Ti4IrZn3 (P4/mmm)

Ti4IrZn3 was derived from Sc4IrZn3 (P4/mmm) by replacing Sc by Ti.

We optimised the atoms and lattice with plane-wave r2SCAN in our DFT code, keeping the symmetry. For comparison we relaxed it with the hybrid HSE06 (our DFT code), PBEsol (our DFT code) and the machine-learned potential PET-OMat-S.

Computing times, on virtual CPUs of a shared AMD EPYC server
Method | k-points | One run
r2SCAN (our DFT code) | 8×8×6 | 43 s on 1 CPU
r2SCAN (GPAW) | 8×8×6 | not given
PBEsol (our DFT code) | 8×8×6 | 35 s on 1 CPU
r2SCAN+SOC (our DFT code) | 8×8×6 | 53 s on 2 CPUs
HSE06 (our DFT code) | 7×7×5 | 46 s on 4 CPUs
PET-OMat-S | n/a | under 1 s on 1 CPU
PBEsol+DMFT (w2dynamics) | 8×8×6 | not given
One run is the wall time to compute the 8-atom cell from scratch, at fixed geometry with those k-points, plus any analysis of its bands, orbitals and charges, which differs between methods. DMFT's k-points and times are for primitive cells, which can have fewer atoms, and one run covers its bands and all the iterations of its loop.

HSE06 tends to make a metal's bands too wide and its moments too large, so a GGA is often nearer to measurement. The density of states is a broadened average over interpolated bands, and can be 20% or more from the value at the Fermi level itself.

Property | Method and value
Formation energy (eV/atom) | r2SCAN gives −0.410, HSE06 gives −0.372, PBEsol gives −0.373, PET-OMat-S gives −0.371
Volume per atom (Å³) | r2SCAN gives 15.10, HSE06 gives 15.12, PBEsol gives 14.82, PET-OMat-S gives 15.40
Bulk modulus (GPa) | HSE06 gives 151, PBEsol gives 151, PET-OMat-S gives 132
Density of states at E_F (states/eV per atom) | r2SCAN gives 0.74, HSE06 gives 0.48, PBEsol gives 0.81
Shear modulus (GPa) | HSE06 gives 53, PBEsol gives 48, PET-OMat-S gives 43
Debye temperature from elasticity (K) | HSE06 gives 350, PBEsol gives 330, PET-OMat-S gives 316
Highest phonon at Γ (cm⁻¹) | HSE06 gives 307, PBEsol gives 299, PET-OMat-S gives 298

It has no band gap in r2SCAN, and the states at the Fermi level are mainly Ti d. It has none in HSE06 either. Dynamical mean-field theory (PBEsol+DMFT in w2dynamics; U = 3.7 eV and J = 0.57 eV on Ti d) describes the paramagnet at 600 K. Such results depend on U and J. The paramagnet is a Fermi liquid. It has a mass enhancement of 1.2 and no large unscreened d moment.

At 0 K, HSE06 finds no imaginary vibration at the zone centre.

data_Ti4IrZn3
_symmetry_space_group_name_H-M 'P4/mmm'
_symmetry_Int_Tables_number 123
_cell_length_a 4.406
_cell_length_b 4.406
_cell_length_c 6.225
_cell_angle_alpha 90
_cell_angle_beta 90
_cell_angle_gamma 90
loop_
_atom_site_label
_atom_site_fract_x
_atom_site_fract_y
_atom_site_fract_z
Ti1 0 0.5 0.2479
Zn1 0 0 0.5
Zn2 0.5 0.5 0
Zn3 0.5 0.5 0.5
Ir1 0 0 0